Relaxed structures: Zn2PI

Hydrostatic pressure was applied to Zn2PI. The atoms and the lattice relaxed at each pressure.

Zn2PI (R3m), at 0.5 GPa, relaxed in PBEsol (VASP):
{"group": "R3m", "cell": {"a": 4.019, "c": 21.172}, "sites": [["I", "3a", 0, 0, 0.3766], ["P", "3a", 0, 0, 0.8684], ["Zn", "3a", 0, 0, 0.5306], ["Zn", "3a", 0, 0, 0.9744]]}

Zn2PI (R3m), at 1 GPa, relaxed in PBEsol (VASP):
{"group": "R3m", "cell": {"a": 4.009, "c": 20.971}, "sites": [["I", "3a", 0, 0, 0.3774], ["P", "3a", 0, 0, 0.8679], ["Zn", "3a", 0, 0, 0.5301], ["Zn", "3a", 0, 0, 0.9747]]}

Zn2PI (R3m), at 1.5 GPa, relaxed in PBEsol (VASP):
{"group": "R3m", "cell": {"a": 3.999, "c": 20.806}, "sites": [["I", "3a", 0, 0, 0.378], ["P", "3a", 0, 0, 0.8674], ["Zn", "3a", 0, 0, 0.5297], ["Zn", "3a", 0, 0, 0.9749]]}
